Ag2HgGeTe4 (Pmn21)

This crystal was built from Ag2HgSnSe4 (Pmn21) by replacing Sn by Ge, then replacing Se by Te.

How was it computed?
The geometry is from r2SCAN (VASP, 500 eV cutoff) under symmetry constraints. Single-point runs followed with the hybrid HSE06 (VASP). Values from PBEsol (VASP) and the machine-learned potential MACE-MPA-0 follow a separate relaxation.

Computing times, on virtual CPUs of a shared Intel Xeon server
Method | k-points | One run
r2SCAN (VASP) | 3×3×4 | 4.3 min on 4 CPUs
PBEsol (VASP) | 3×3×4 | 4 min on 2 CPUs
mBJ (VASP) | 3×3×4 | 6.4 min on 2 CPUs
mBEEF (VASP) | 3×3×4 | 9.2 min on 2 CPUs
HSE06 (VASP) | 2×2×2 | 4 min on 16 CPUs
HSE12s (VASP) | 2×2×2 | 5.1 min on 16 CPUs
MACE-MPA-0 | n/a | under 1 s on 1 CPU
One run is the wall time to compute the 16-atom cell from scratch, at fixed geometry with those k-points, plus any analysis of its bands, orbitals and charges, which differs between methods.

Spin-orbit coupling is left out of the properties listed below, though the crystal holds Hg and Te. Optical values are for the mean permittivity over polarisations, from direct transitions, broadened by 0.1 eV or more, and lack excitons, local fields and phonons. They have a k-mesh of their own (4×4×6), which can leave them a few per cent off. In tests on known crystals, the index and extinction at 193 nm were typically 0.1 off, and at times 0.6.

Where are the atoms?
data_Ag2HgGeTe4
_symmetry_space_group_name_H-M 'Pmn21'
_symmetry_Int_Tables_number 31
_cell_length_a 8.927
_cell_length_b 7.78
_cell_length_c 7.427
_cell_angle_alpha 90
_cell_angle_beta 90
_cell_angle_gamma 90
loop_
_atom_site_label
_atom_site_fract_x
_atom_site_fract_y
_atom_site_fract_z
Te1 0 0.6468 0.1355
Te2 0 0.3111 0.6661
Te3 0.2364 0.1626 0.1335
Ag1 0.2541 0.1776 0.5043
Ge1 0 0.3316 0.0189
Hg1 0 0.6468 0.523

Ag has 4 Te at 2.76 to 2.82 Å; Hg has 4 Te at 2.82 to 2.90 Å; Ge has 4 Te at 2.60 to 2.63 Å.

What does the calculation predict?
Property | r2SCAN | HSE06 | PBEsol | MACE-MPA-0
Band gap (eV) | 0.00 | 0.32 | 0.00 | n/a
Formation energy (eV/atom) | −0.127 | n/a | −0.056 | −0.141
Volume per atom (Å³) | 32.24 | n/a | 31.21 | 33.61
Reflectance at 589 nm (%) | 33.4 | n/a | 38.3 | n/a
Refractive index at 589 nm | 3.41 | n/a | 3.78 | n/a
Extinction coefficient at 193 nm | 1.91 | n/a | 1.97 | n/a

It has no band gap in r2SCAN.

What is known of its stability?
At 0 K, MACE-MPA-0 finds no imaginary vibration in a supercell of 64 atoms.